Relaxed structures: FeSeS

In FeSeS, a fraction x of the Se atoms was replaced by Te. Every composition used one cell of 12 atoms with 4 of these sites, and the atoms and the lattice relaxed.

FeSeS (P2/m), relaxed in r2SCAN (VASP):
{"group": "P2/m", "cell": {"a": 4.632, "b": 3.485, "c": 5.59, "beta": 92.13}, "sites": [["Fe", "1a", 0, 0, 0], ["Fe", "1h", 0.5, 0.5, 0.5], ["S", "2n", 0.2904, 0.5, 0.1272], ["Se", "2m", 0.213, 0, 0.6315]]}

FeSeS (P2/m), relaxed in PBEsol (GPAW):
{"group": "P2/m", "cell": {"a": 4.586, "b": 3.459, "c": 5.54, "beta": 92.52}, "sites": [["Fe", "1a", 0, 0, 0], ["Fe", "1h", 0.5, 0.5, 0.5], ["S", "2n", 0.2834, 0.5, 0.1306], ["Se", "2m", 0.218, 0, 0.6348]]}

FeSeS (P2/m), relaxed in mBEEF (VASP):
{"group": "P2/m", "cell": {"a": 4.587, "b": 3.502, "c": 5.585, "beta": 91.25}, "sites": [["Fe", "1a", 0, 0, 0], ["Fe", "1h", 0.5, 0.5, 0.5], ["S", "2n", 0.3018, 0.5, 0.1194], ["Se", "2m", 0.2092, 0, 0.6273]]}

Fe4TeSe3S4 (Cm), relaxed in PBEsol (GPAW):
{"group": "Cm", "cell": {"a": 9.343, "b": 6.996, "c": 7.073, "beta": 127.62}, "sites": [["Fe", "2a", 0.0105, 0.5, 0.0122], ["Fe", "2a", 0.496, 0.5, 0.9949], ["Fe", "4b", 0.496, 0.2452, 0.4971], ["S", "4b", 0.0711, 0.2519, 0.8659], ["S", "4b", 0.43, 0.2501, 0.1359], ["Se", "2a", 0.2052, 0.5, 0.6345], ["Se", "2a", 0.2878, 0, 0.3505], ["Se", "2a", 0.2954, 0.5, 0.3699], ["Te", "2a", 0.2109, 0, 0.6402]]}

Fe4TeSe3S4 (Cm), relaxed in mBEEF (VASP):
{"group": "Cm", "cell": {"a": 9.335, "b": 7.08, "c": 7.187, "beta": 128.22}, "sites": [["Fe", "2a", 0.0088, 0.5, 0.0116], ["Fe", "2a", 0.4968, 0.5, 0.995], ["Fe", "4b", 0.4965, 0.2454, 0.4971], ["S", "4b", 0.0852, 0.2533, 0.8763], ["S", "4b", 0.416, 0.2506, 0.1259], ["Se", "2a", 0.2061, 0.5, 0.6264], ["Se", "2a", 0.2883, 0, 0.3576], ["Se", "2a", 0.2939, 0.5, 0.3772], ["Te", "2a", 0.2106, 0, 0.6336]]}

Fe2TeSeS2 (Pm), relaxed in r2SCAN (VASP):
{"group": "Pm", "cell": {"a": 4.831, "b": 3.564, "c": 5.737, "beta": 94.78}, "sites": [["Fe", "1a", 0.5089, 0, 0.4938], ["Fe", "1b", 0.9944, 0.5, 0.0065], ["S", "1a", 0.27, 0, 0.142], ["S", "1a", 0.7297, 0, 0.8614], ["Se", "1b", 0.7757, 0.5, 0.3582], ["Te", "1b", 0.2213, 0.5, 0.6381]]}

Fe2TeSeS2 (Pm), relaxed in PBEsol (GPAW):
{"group": "Pm", "cell": {"a": 4.768, "b": 3.535, "c": 5.681, "beta": 94.83}, "sites": [["Fe", "1a", 0.9938, 0, 0.0066], ["Fe", "1b", 0.5104, 0.5, 0.4941], ["S", "1b", 0.2671, 0.5, 0.1419], ["S", "1b", 0.7326, 0.5, 0.8609], ["Se", "1a", 0.7717, 0, 0.3558], ["Te", "1a", 0.2243, 0, 0.6407]]}

Fe2TeSeS2 (Pm), relaxed in mBEEF (VASP):
{"group": "Pm", "cell": {"a": 4.774, "b": 3.569, "c": 5.713, "beta": 93.98}, "sites": [["Fe", "1a", 0.9944, 0, 0.0062], ["Fe", "1b", 0.5086, 0.5, 0.494], ["S", "1b", 0.2771, 0.5, 0.1374], ["S", "1b", 0.7227, 0.5, 0.8657], ["Se", "1a", 0.7779, 0, 0.3617], ["Te", "1a", 0.2193, 0, 0.6351]]}

Fe4Te3SeS4 (Cm), relaxed in PBEsol (GPAW):
{"group": "Cm", "cell": {"a": 9.807, "b": 7.093, "c": 7.146, "beta": 126.75}, "sites": [["Fe", "2a", 0.0038, 0, 0.0055], ["Fe", "2a", 0.4897, 0, 0.9882], ["Fe", "4b", 0.0042, 0.2436, 0.5029], ["S", "4b", 0.0538, 0.247, 0.8518], ["S", "4b", 0.4458, 0.2502, 0.1474], ["Se", "2a", 0.2069, 0, 0.6448], ["Te", "2a", 0.2104, 0.5, 0.6537], ["Te", "2a", 0.2857, 0.5, 0.3412], ["Te", "2a", 0.2958, 0, 0.3624]]}

Fe4Te3SeS4 (Cm), relaxed in mBEEF (VASP):
{"group": "Cm", "cell": {"a": 9.856, "b": 7.137, "c": 7.213, "beta": 126.91}, "sites": [["Fe", "2a", 0.0028, 0, 0.005], ["Fe", "2a", 0.4924, 0, 0.9891], ["Fe", "4b", 0.0037, 0.2443, 0.5034], ["S", "4b", 0.0553, 0.2465, 0.8519], ["S", "4b", 0.4441, 0.2501, 0.1471], ["Se", "2a", 0.2075, 0, 0.6399], ["Te", "2a", 0.2099, 0.5, 0.6493], ["Te", "2a", 0.2868, 0.5, 0.346], ["Te", "2a", 0.2944, 0, 0.366]]}

FeTeS (P2/m), relaxed in r2SCAN (VASP):
{"group": "P2/m", "cell": {"a": 5.111, "b": 3.596, "c": 5.9, "beta": 97.93}, "sites": [["Fe", "1a", 0, 0, 0], ["Fe", "1h", 0.5, 0.5, 0.5], ["S", "2n", 0.244, 0.5, 0.1575], ["Te", "2m", 0.2338, 0, 0.6528]]}

FeTeS (P2/m), relaxed in PBEsol (GPAW):
{"group": "P2/m", "cell": {"a": 5.025, "b": 3.569, "c": 5.829, "beta": 97.62}, "sites": [["Fe", "1a", 0, 0, 0], ["Fe", "1h", 0.5, 0.5, 0.5], ["S", "2n", 0.2447, 0.5, 0.1553], ["Te", "2m", 0.2362, 0, 0.6545]]}

FeTeS (P2/m), relaxed in mBEEF (VASP):
{"group": "P2/m", "cell": {"a": 5.072, "b": 3.566, "c": 5.876, "beta": 97.36}, "sites": [["Fe", "1a", 0, 0, 0], ["Fe", "1h", 0.5, 0.5, 0.5], ["S", "2n", 0.2456, 0.5, 0.1567], ["Te", "2m", 0.2314, 0, 0.6515]]}
